Computed properties of TaRuAl (Cmcm)

TaRuAl was derived from ZrRuAl (Cmcm) by replacing Zr by Ta.

r2SCAN: meta-GGA DFT (our DFT code), gave the structure
HSE06: hybrid DFT (our DFT code), relaxed for itself

Computing times, on virtual CPUs of a shared AMD EPYC server
Method | k-points | One run
r2SCAN (our DFT code) | 11×11×7 | 67 s on 1 CPU
TM (VASP) | 11×11×7 | not given
r2SCAN+SOC (our DFT code) | 11×11×7 | 83 s on 2 CPUs
HISS (our DFT code) | 9×9×6 | 58 s on 6 CPUs
HSE06 (our DFT code) | 9×9×6 | 66 s on 6 CPUs
PBEsol+DMFT (w2dynamics) | 10×10×6 | not given
One run is the wall time to compute the 6-atom cell from scratch, at fixed geometry with those k-points, plus any analysis of its bands, orbitals and charges, which differs between methods. DMFT's k-points and times are for primitive cells, which can have fewer atoms, and one run covers its bands and all the iterations of its loop.

The plasma energy is the unscreened one, from the bands' slopes on the Fermi surface, which was sampled on a fine grid of its own, and not on the k-mesh. It is not the plasmon's energy, which is shifted by transitions between bands. Among metals that have been measured, Drude fits to optical data mostly come within 10% of such values for simple and noble metals. They are up to about 40% lower for transition metals and their compounds, and lower still for strongly correlated ones. The mean over directions is a root mean square. Spin-orbit coupling can matter with Ta: in tests on metals with 5d elements, it lowered the plasma energy by 5% typically and 17% at most. The resistivity is only the part that phonons cause in a perfect, ordered crystal, by the Boltzmann equation with harmonic phonons and no thermal expansion. In tests, half of 74 compounds measured 1.1 to 2 times r2SCAN's value, or 1.2 to 2.1 times PBEsol's, in part from their defects. A quarter measured more, carbides often several times as much, and a few about a third less than was computed. Spin-orbit coupling is left out, and can matter with Ta: in tests with Ta, W, Re, Ir and Pt, leaving it out put the resistivity 4 to 36% low. The mean over directions is the inverse of the mean conductivity, and is near a polycrystal's value. HSE06 tends to make a metal's bands too wide and its moments too large, so a GGA is often nearer to measurement.

The crystal is orthorhombic (Cmcm). Its primitive cell in extended XYZ format, in Å:
6
Lattice="2.0946 -4.3508 0 2.0946 4.3508 0 0 0 5.1642" pbc="T T T"
Al 0 0 0
Al 0 0 2.582
Ta 2.095 -1.828 1.291
Ta 2.095 1.828 3.873
Ru 2.095 0.901 1.291
Ru 2.095 -0.901 3.873

Property | r2SCAN | HSE06
Formation energy (eV/atom) | −0.472 | −0.575
Volume per atom (Å³) | 15.69 | 15.57
Resistivity from phonons at 300 K (mean over directions), in μΩ cm | 38.2 | n/a
Drude plasma energy (mean over directions), in eV | 3.73 | n/a

It has no band gap in r2SCAN, and the states at the Fermi level are mainly Ta d and Ru d. It has none in HISS or HSE06 either. Dynamical mean-field theory (PBEsol+DMFT in w2dynamics; U = 4.7 eV and J = 0.62 eV on Ru d) describes the paramagnet at 600 K. Such results depend on U and J. The paramagnet is a Fermi liquid. It has a mass enhancement of 1.1 and no large unscreened d moment.

At 0 K, r2SCAN finds no imaginary vibration in a supercell of 192 atoms.